Relaxed structures: GeI2

One point defect at a time was put into GeI2: Ge vacancy (site 1 of 2); I interstitial. The perfect cell has 36 atoms. Its lattice was held, and the atoms relaxed.

A neutral Ge vacancy (site 1 of 2) in GeI2 (R-3m), 36-atom cell, relaxed in r2SCAN+rVV10:
{"group": "R-3m", "cell": {"a": 8.444, "c": 62.15}, "sites": [["Ge", "6c", 0, 0, 0.4438], ["Ge", "9e", 0, 0.5, 0], ["Ge", "18h", 0.0009, 0.5004, 0.444], ["I", "6c", 0, 0, 0.139], ["I", "6c", 0, 0, 0.2506], ["I", "6c", 0, 0, 0.3612], ["I", "18h", 0.0005, 0.5002, 0.1388], ["I", "18h", 0.0006, 0.5003, 0.749], ["I", "18h", 0.0032, 0.5016, 0.3599]]}

A neutral Ge vacancy (site 1 of 2) in GeI2 (R-3m), 36-atom cell, relaxed in rVV10:
{"group": "R-3m", "cell": {"a": 8.588, "c": 61.75}, "sites": [["Ge", "6c", 0, 0, 0.4439], ["Ge", "9e", 0, 0.5, 0], ["Ge", "18h", 0.001, 0.5005, 0.4439], ["I", "6c", 0, 0, 0.1398], ["I", "6c", 0, 0, 0.2515], ["I", "6c", 0, 0, 0.3622], ["I", "18h", 0.0005, 0.5003, 0.1397], ["I", "18h", 0.0008, 0.5004, 0.7482], ["I", "18h", 0.0024, 0.5012, 0.6393]]}

A neutral I interstitial in GeI2 (R-3m), 36-atom cell, spin-polarized, relaxed in r2SCAN+rVV10:
37
Lattice="-8.4442 0 0 -4.2221 -7.3129 0 4.2221 -2.4376 20.7166" pbc="T T T"
Ge -6.046 -3.78 0.437
Ge -3.927 -0.11 0.437
Ge -10.27 -3.775 0.48
Ge -8.064 -0.169 0.49
I -8.212 -4.957 2.156
I -3.868 -4.933 2.174
I -1.839 -1.415 2.173
I -6.055 -1.328 2.209
I -10.422 -6.11 5.308
I -6.202 -6.099 5.26
I -8.305 -2.44 5.307
I -4.098 -2.439 5.31
Ge -8.304 -4.885 6.997
Ge -4.09 -4.887 6.999
Ge -6.197 -1.227 7.04
Ge -1.974 -1.222 6.999
I -8.324 -7.298 8.74
I -4.112 -7.305 8.739
I -6.223 -3.662 8.74
I -2.001 -3.649 8.675
I -2.188 -5.852 11.802
I -4.222 -2.363 11.794
I -0.185 -2.38 11.802
I -6.394 -5.984 11.908
Ge -2.176 -8.419 13.479
Ge -6.427 -8.469 13.553
Ge -4.257 -4.71 13.554
Ge -0.142 -4.717 13.573
I -4.13 -7.29 15.201
I -0.264 -7.3 15.176
I 2.034 -3.324 15.178
I -2.185 -3.538 15.408
I -6.195 -6.108 17.255
I -1.858 -8.628 19.369
I 0.166 -4.921 19.438
I -6.038 -8.815 19.512
I -3.778 -4.907 19.511

A neutral I interstitial in GeI2 (R-3m), 36-atom cell, spin-polarized, relaxed in rVV10 (doubtful):
37
Lattice="-8.5877 0 0 -4.2938 -7.4372 0 4.2938 -2.4791 20.5834" pbc="T T T"
Ge -10.453 -3.816 0.351
Ge -6.169 -3.819 0.41
Ge -8.256 -0.127 0.445
Ge -4.015 -0.088 0.409
I -8.409 -4.996 2.132
I -3.951 -4.99 2.143
I -1.892 -1.423 2.143
I -6.176 -1.327 2.204
I -10.609 -6.219 5.231
I -6.316 -6.202 5.16
I -8.448 -2.476 5.231
I -4.178 -2.479 5.235
Ge -8.453 -4.968 6.953
Ge -4.174 -4.97 6.953
Ge -6.313 -1.246 7.015
Ge -2.018 -1.237 6.953
I -8.469 -7.418 8.748
I -4.197 -7.426 8.743
I -6.34 -3.729 8.748
I -2.041 -3.712 8.654
I -2.197 -5.968 11.728
I -4.223 -2.451 11.716
I -0.164 -2.448 11.728
I -6.472 -6.111 11.86
Ge -2.179 -8.59 13.38
Ge -6.496 -8.647 13.539
Ge -4.287 -4.822 13.54
Ge -0.1 -4.832 13.561
I -4.127 -7.465 15.195
I -0.259 -7.467 15.159
I 2.103 -3.376 15.159
I -2.187 -3.627 15.446
I -6.319 -6.201 17.14
I -1.894 -8.758 19.141
I 0.08 -4.939 19.189
I -6.16 -8.964 19.288
I -3.847 -4.96 19.287
